Relaxed structures: BeSe

In BeSe, a fraction x of the Se atoms was replaced by O. Every composition used one cell of 8 atoms with 4 of these sites, and the atoms and the lattice relaxed.

BeSe (F-43m), relaxed in SCAN+rVV10 (VASP):
{"group": "F-43m", "cell": {"a": 5.146}, "sites": [["Be", "4a", 0, 0, 0], ["Se", "4d", 0.25, 0.25, 0.75]]}

Be4Se3O (P-43m), relaxed in r2SCAN+D4 (our DFT code):
{"group": "P-43m", "cell": {"a": 4.817}, "sites": [["Be", "4e", 0.287, 0.287, 0.713], ["O", "1b", 0.5, 0.5, 0.5], ["Se", "3d", 0, 0, 0.5]]}

Be4SeO3 (P-43m), relaxed in r2SCAN+D4 (our DFT code):
{"group": "P-43m", "cell": {"a": 4.173}, "sites": [["Be", "4e", 0.221, 0.221, 0.779], ["O", "3d", 0, 0, 0.5], ["Se", "1b", 0.5, 0.5, 0.5]]}
